Relaxed structures: InN

Films of InN with (001) faces were cut to different thicknesses. Each has the bulk's composition, and bare surfaces. The in-plane lattice was held at the bulk's, and all atoms relaxed.

The (001) surface of InN (Fm-3m), 4.6 Å film, relaxed in PBEsol (VASP):
4
Lattice="3.2885 0 0 0 3.2885 0 0 0 15.3249" pbc="T T F"
In 0 0 6.528
N 1.644 1.644 6.503
N 0 0 8.822
In 1.644 1.644 8.797

The (001) surface of InN (Fm-3m), 7.0 Å film, relaxed in PBEsol (VASP):
6
Lattice="3.2885 0 0 0 3.2885 0 0 0 17.6499" pbc="T T F"
In 0 0 6.522
N 1.644 1.644 6.515
N 0 0 8.825
In 1.644 1.644 8.825
In 0 0 11.128
N 1.644 1.644 11.135

The (001) surface of InN (Fm-3m), 9.3 Å film, relaxed in PBEsol (VASP):
8
Lattice="3.2885 0 0 0 3.2885 0 0 0 19.9748" pbc="T T F"
In 0 0 6.526
N 1.644 1.644 6.513
N 0 0 8.827
In 1.644 1.644 8.822
N 1.644 1.644 11.148
In 0 0 11.153
In 1.644 1.644 13.449
N 0 0 13.462

The (001) surface of InN (Fm-3m), 11.6 Å film, relaxed in PBEsol (VASP):
10
Lattice="3.2885 0 0 0 3.2885 0 0 0 22.2997" pbc="T T F"
In 0 0 6.525
N 1.644 1.644 6.513
N 0 0 8.826
In 1.644 1.644 8.821
In 0 0 11.15
N 1.644 1.644 11.15
N 0 0 13.473
In 1.644 1.644 13.478
In 0 0 15.775
N 1.644 1.644 15.787
